Relaxed structures: Bi3Te2S

In Bi3Te2S, one Bi atom in 18 (next to 3 S) was replaced by V or Nb. All runs used one cell of 36 atoms, in which the atoms and the lattice relaxed.

V substituting for Bi (next to 3 S) in Bi3Te2S (P-3m1), 1 in 18, spin-polarized, relaxed in r2SCAN+rVV10:
{"group": "P31m", "cell": {"a": 7.422, "c": 23.779}, "sites": [["Bi", "1a", 0, 0, 0.9037], ["Bi", "2b", "1/3", "2/3", 0.1003], ["Bi", "2b", "1/3", "2/3", 0.8991], ["Bi", "3c", 0, 0.3339, 0.5342], ["Bi", "3c", 0, 0.3371, 0.2719], ["Bi", "3c", 0, 0.6659, 0.7247], ["Bi", "3c", 0, 0.667, 0.4621], ["S", "3c", 0, 0.2892, 0.0593], ["S", "3c", 0, 0.6589, 0.9528], ["Te", "1a", 0, 0, 0.3457], ["Te", "1a", 0, 0, 0.6498], ["Te", "2b", "1/3", "2/3", 0.3477], ["Te", "2b", "1/3", "2/3", 0.6491], ["Te", "3c", 0, 0.329, 0.8119], ["Te", "3c", 0, 0.6793, 0.1841], ["V", "1a", 0, 0, 0.1051]]}

V substituting for Bi (next to 3 S) in Bi3Te2S (P-3m1), 1 in 18, spin-polarized, relaxed in rVV10:
{"group": "P31m", "cell": {"a": 7.598, "c": 23.57}, "sites": [["Bi", "1a", 0, 0, 0.0939], ["Bi", "2b", "1/3", "2/3", 0.0983], ["Bi", "2b", "1/3", "2/3", 0.9027], ["Bi", "3c", 0, 0.334, 0.4649], ["Bi", "3c", 0, 0.3376, 0.7274], ["Bi", "3c", 0, 0.6661, 0.2761], ["Bi", "3c", 0, 0.6669, 0.5391], ["S", "3c", 0, 0.2785, 0.9415], ["S", "3c", 0, 0.6565, 0.0437], ["Te", "1a", 0, 0, 0.3527], ["Te", "1a", 0, 0, 0.6523], ["Te", "2b", "1/3", "2/3", 0.3535], ["Te", "2b", "1/3", "2/3", 0.65], ["Te", "3c", 0, 0.3279, 0.1874], ["Te", "3c", 0, 0.6793, 0.8179], ["V", "1a", 0, 0, 0.898]]}

Nb substituting for Bi (next to 3 S) in Bi3Te2S (P-3m1), 1 in 18, spin-polarized, relaxed in r2SCAN+rVV10:
{"group": "P31m", "cell": {"a": 7.466, "c": 23.643}, "sites": [["Bi", "1a", 0, 0, 0.0981], ["Bi", "2b", "1/3", "2/3", 0.1011], ["Bi", "2b", "1/3", "2/3", 0.9], ["Bi", "3c", 0, 0.3336, 0.5374], ["Bi", "3c", 0, 0.334, 0.2757], ["Bi", "3c", 0, 0.6645, 0.7267], ["Bi", "3c", 0, 0.6663, 0.4653], ["Nb", "1a", 0, 0, 0.8956], ["S", "3c", 0, 0.3412, 0.0481], ["S", "3c", 0, 0.7115, 0.9411], ["Te", "1a", 0, 0, 0.3505], ["Te", "1a", 0, 0, 0.6534], ["Te", "2b", "1/3", "2/3", 0.3512], ["Te", "2b", "1/3", "2/3", 0.6513], ["Te", "3c", 0, 0.3235, 0.8154], ["Te", "3c", 0, 0.6709, 0.1886]]}

Nb substituting for Bi (next to 3 S) in Bi3Te2S (P-3m1), 1 in 18, spin-polarized, relaxed in rVV10:
{"group": "P31m", "cell": {"a": 7.66, "c": 23.418}, "sites": [["Bi", "1a", 0, 0, 0.9051], ["Bi", "2b", "1/3", "2/3", 0.0981], ["Bi", "2b", "1/3", "2/3", 0.9008], ["Bi", "3c", 0, 0.3338, 0.4615], ["Bi", "3c", 0, 0.3343, 0.7232], ["Bi", "3c", 0, 0.6662, 0.2749], ["Bi", "3c", 0, 0.6667, 0.5353], ["Nb", "1a", 0, 0, 0.1024], ["S", "3c", 0, 0.3445, 0.9542], ["S", "3c", 0, 0.7206, 0.0581], ["Te", "1a", 0, 0, 0.3502], ["Te", "1a", 0, 0, 0.6469], ["Te", "2b", "1/3", "2/3", 0.3505], ["Te", "2b", "1/3", "2/3", 0.6461], ["Te", "3c", 0, 0.3248, 0.1827], ["Te", "3c", 0, 0.6727, 0.8116]]}
